Relaxed structures: RbH2CdOI3

In RbH2CdOI3, one O atom in 4 was replaced by N or F. All runs used one cell of 32 atoms, in which the atoms and the lattice relaxed.

RbH2CdOI3 (Cc), relaxed in PBEsol (VASP):
{"group": "Cc", "cell": {"a": 10.879, "b": 10.259, "c": 8.556, "beta": 90.4}, "sites": [["Cd", "4a", 0.4989, 0.4703, 0.022], ["H", "4a", 0.0385, 0.3329, 0.7768], ["H", "4a", 0.1802, 0.3428, 0.7919], ["I", "4a", 0.1657, 0.0048, 0.2731], ["I", "4a", 0.3256, 0.3347, 0.5276], ["I", "4a", 0.4068, 0.2211, 0.025], ["O", "4a", 0.1039, 0.3773, 0.8373], ["Rb", "4a", 0.1054, 0.3683, 0.1738]]}

N substituting for O in RbH2CdOI3 (Cc), 1 in 4, spin-polarized, relaxed in PBEsol (VASP):
32
Lattice="0.1196 10.2319 -0.0498 -10.751 -0.123 -0.0293 5.2618 -5.0938 8.6632" pbc="T T T"
I -6.482 2.252 -0.021
I -0.992 7.351 0.025
Cd -5.406 4.77 0.106
Cd 0.022 9.895 0.119
I -7.297 6.766 0.205
I -2.078 1.593 0.354
Rb -9.741 3.696 1.471
Rb -4.285 8.936 1.507
H -4.528 1.961 2.129
I -9.004 -0.044 2.236
I -3.563 5.191 2.219
H -8.9 6.629 2.382
H 0.314 6.911 2.547
N -3.862 1.35 2.644
O 1.073 6.395 2.9
H -3.144 2.018 2.988
I -7.196 3.261 4.332
I -1.889 -1.776 4.393
Cd -0.046 0.25 4.433
Cd -5.371 5.301 4.373
I -6.461 -2.36 4.582
I -0.97 2.845 4.587
Rb -4.245 1.084 5.732
Rb 1.197 6.316 5.785
I 1.691 -0.081 6.636
I -3.665 4.962 6.603
H -4.937 -1.91 6.656
H 0.517 3.284 6.716
H -3.451 -1.886 7.133
H 2.015 3.291 7.135
O -4.315 -1.43 7.257
O 1.166 3.766 7.283
